SnGeSb4S8 (C2/m)

SnGeSb4S8 was derived from SnGeSb4Te8 (C2/m; itself made from GeBi2Te4 by substitution) by replacing Te by S.

rVV10: plane-wave DFT (our DFT code), gave the structure
HSE06@PBE: hybrid DFT (GPAW), at the rVV10 geometry
r2SCAN: meta-GGA DFT (our DFT code), at the rVV10 geometry

Computing times, on virtual CPUs of a shared Intel Xeon (Granite Rapids) server
Method | k-points | One run
rVV10 (our DFT code) | 7×7×4 | 4.3 min on 1 CPU
r2SCAN (our DFT code) | 7×7×4 | 3.6 min on 6 CPUs
HSE06@PBE (GPAW) | 4×4×2 | not given
One run is the wall time to compute the 14-atom cell from scratch, at fixed geometry with those k-points, plus any analysis of its bands, orbitals and charges, which differs between methods.

The formation energy's elemental references include the S8 molecule. In rVV10, the valence edge lies off the points of symmetry and was only roughly located, which at times puts the hole mass 10% or more off. The geometry comes from the rVV10 functional, which tends to make lattice constants too large, by up to about 3%.

The crystal is monoclinic (C2/m). Its primitive cell in POSCAR format:
SnGeSb4S8
1.0
12.5628 -1.9895 -0.0705
12.5628 1.9895 -0.0705
-0.619 0 6.922
Ge Sn Sb S
1 1 4 8
Direct
0 0 0
0.5 0.5 0.5
0.6383 0.6383 0.2026
0.8575 0.8575 0.2878
0.1425 0.1425 0.7122
0.3617 0.3617 0.7974
0.1966 0.1966 0.056
0.3023 0.3023 0.4294
0.4347 0.4347 0.1333
0.0666 0.0666 0.3413
0.6977 0.6977 0.5706
0.8034 0.8034 0.944
0.9334 0.9334 0.6587
0.5653 0.5653 0.8667

Property | Method and value
Band gap (eV) | rVV10 gives 0.35, HSE06@PBE gives 0.78, r2SCAN gives 0.51
Formation energy (eV/atom) | rVV10 gives −0.398
Volume per atom (Å³) | rVV10 gives 24.70
Harmonic-mean electron mass (m_e) | rVV10 gives 0.218
Harmonic-mean hole mass (m_e) | rVV10 gives 0.34

In rVV10 the gap is nearly direct; the valence edge is mainly S p; the conduction edge is mainly Sb p and S s.